Relaxed structures: VO

In VO, every V atom was replaced by Nb or Ta. Each began in the structure of VO, and the atoms and the lattice relaxed within its symmetry.

VO (P4/nmm), relaxed in optPBE-vdW (VASP):
{"group": "P4/nmm", "origin": 2, "cell": {"a": 2.858, "c": 4.45}, "sites": [["O", "2c", 0.25, 0.25, 0.1892], ["V", "2c", 0.25, 0.25, 0.7044]]}

NbO (P4/nmm), relaxed in optPBE-vdW (VASP):
{"group": "P4/nmm", "origin": 2, "cell": {"a": 2.88, "c": 5.729}, "sites": [["Nb", "2c", 0.25, 0.25, 0.7138], ["O", "2c", 0.25, 0.25, 0.1473]]}

TaO (P4/nmm), relaxed in optPBE-vdW (VASP):
{"group": "P4/nmm", "origin": 2, "cell": {"a": 2.882, "c": 5.667}, "sites": [["O", "2c", 0.25, 0.25, 0.1387], ["Ta", "2c", 0.25, 0.25, 0.7093]]}

NbO (P4/nmm), held on the lattice of VO, relaxed in optPBE-vdW (VASP):
{"group": "P4/nmm", "origin": 2, "cell": {"a": 2.856, "c": 4.46}, "sites": [["Nb", "2c", 0.25, 0.25, 0.7076], ["O", "2c", 0.25, 0.25, 0.1751]]}
